Relaxed structures: RuCu3Al8

Biaxial strain was applied to RuCu3Al8 in the (010) plane. Positive strain is tensile. Indices refer to the conventional cell of the ordered crystal (C222). On the tetragonal axes of the simpler crystal in which Cu and Ru aren't told apart, (010) is of the type {110}. The atoms and the rest of the lattice relaxed, so that the only stress is the imposed one.

RuCu3Al8 (C222), +1.2% biaxial strain in the (010) plane, relaxed in r2SCAN (VASP):
{"group": "C222", "cell": {"a": 4.96, "b": 8.332, "c": 8.645}, "sites": [["Al", "4k", 0.25, 0.25, 0.5884], ["Al", "4k", 0.25, 0.25, 0.91], ["Al", "8l", 0.2411, 0.4159, 0.2476], ["Cu", "2a", 0, 0, 0], ["Cu", "2c", 0, 0.5, 0.5], ["Cu", "2d", 0, 0, 0.5], ["Ru", "2b", 0, 0.5, 0]]}

RuCu3Al8 (C222), +1.2% biaxial strain in the (010) plane, relaxed in PBEsol (GPAW):
{"group": "C222", "cell": {"a": 4.973, "b": 8.367, "c": 8.661}, "sites": [["Al", "4k", 0.25, 0.25, 0.5892], ["Al", "4k", 0.25, 0.25, 0.9103], ["Al", "8l", 0.2406, 0.4145, 0.2472], ["Cu", "2a", 0, 0, 0], ["Cu", "2c", 0, 0.5, 0.5], ["Cu", "2d", 0, 0, 0.5], ["Ru", "2b", 0, 0.5, 0]]}

RuCu3Al8 (C222), +2.4% biaxial strain in the (010) plane, relaxed in r2SCAN (VASP):
{"group": "C222", "cell": {"a": 5.019, "b": 8.22, "c": 8.748}, "sites": [["Al", "4k", 0.25, 0.25, 0.5886], ["Al", "4k", 0.25, 0.25, 0.9089], ["Al", "8l", 0.2409, 0.4192, 0.2474], ["Cu", "2a", 0, 0, 0], ["Cu", "2c", 0, 0.5, 0.5], ["Cu", "2d", 0, 0, 0.5], ["Ru", "2b", 0, 0.5, 0]]}

RuCu3Al8 (C222), +2.4% biaxial strain in the (010) plane, relaxed in PBEsol (GPAW):
{"group": "C222", "cell": {"a": 5.032, "b": 8.26, "c": 8.763}, "sites": [["Al", "4k", 0.25, 0.25, 0.5889], ["Al", "4k", 0.25, 0.25, 0.9095], ["Al", "8l", 0.2402, 0.4171, 0.2468], ["Cu", "2a", 0, 0, 0], ["Cu", "2c", 0, 0.5, 0.5], ["Cu", "2d", 0, 0, 0.5], ["Ru", "2b", 0, 0.5, 0]]}

RuCu3Al8 (C222), +3.6% biaxial strain in the (010) plane, relaxed in r2SCAN (VASP):
{"group": "C222", "cell": {"a": 5.077, "b": 8.127, "c": 8.85}, "sites": [["Al", "4k", 0.25, 0.25, 0.5888], ["Al", "4k", 0.25, 0.25, 0.9084], ["Al", "8l", 0.2412, 0.4227, 0.2473], ["Cu", "2a", 0, 0, 0], ["Cu", "2c", 0, 0.5, 0.5], ["Cu", "2d", 0, 0, 0.5], ["Ru", "2b", 0, 0.5, 0]]}

RuCu3Al8 (C222), +3.6% biaxial strain in the (010) plane, relaxed in PBEsol (GPAW):
{"group": "C222", "cell": {"a": 5.091, "b": 8.169, "c": 8.866}, "sites": [["Al", "4k", 0.25, 0.25, 0.5892], ["Al", "4k", 0.25, 0.25, 0.9093], ["Al", "8l", 0.2402, 0.42, 0.2465], ["Cu", "2a", 0, 0, 0], ["Cu", "2c", 0, 0.5, 0.5], ["Cu", "2d", 0, 0, 0.5], ["Ru", "2b", 0, 0.5, 0]]}

RuCu3Al8 (C222), +3.6% biaxial strain in the (010) plane, other dimensions held, relaxed in r2SCAN (VASP):
{"group": "C222", "cell": {"a": 5.077, "b": 8.44, "c": 8.85}, "sites": [["Al", "4k", 0.25, 0.25, 0.5869], ["Al", "4k", 0.25, 0.25, 0.9129], ["Al", "8l", 0.239, 0.4186, 0.2459], ["Cu", "2a", 0, 0, 0], ["Cu", "2c", 0, 0.5, 0.5], ["Cu", "2d", 0, 0, 0.5], ["Ru", "2b", 0, 0.5, 0]]}

RuCu3Al8 (C222), +3.6% biaxial strain in the (010) plane, other dimensions held, relaxed in PBEsol (GPAW):
{"group": "C222", "cell": {"a": 5.091, "b": 8.467, "c": 8.866}, "sites": [["Al", "4k", 0.25, 0.25, 0.5875], ["Al", "4k", 0.25, 0.25, 0.9132], ["Al", "8l", 0.2385, 0.4166, 0.2453], ["Cu", "2a", 0, 0, 0], ["Cu", "2c", 0, 0.5, 0.5], ["Cu", "2d", 0, 0, 0.5], ["Ru", "2b", 0, 0.5, 0]]}
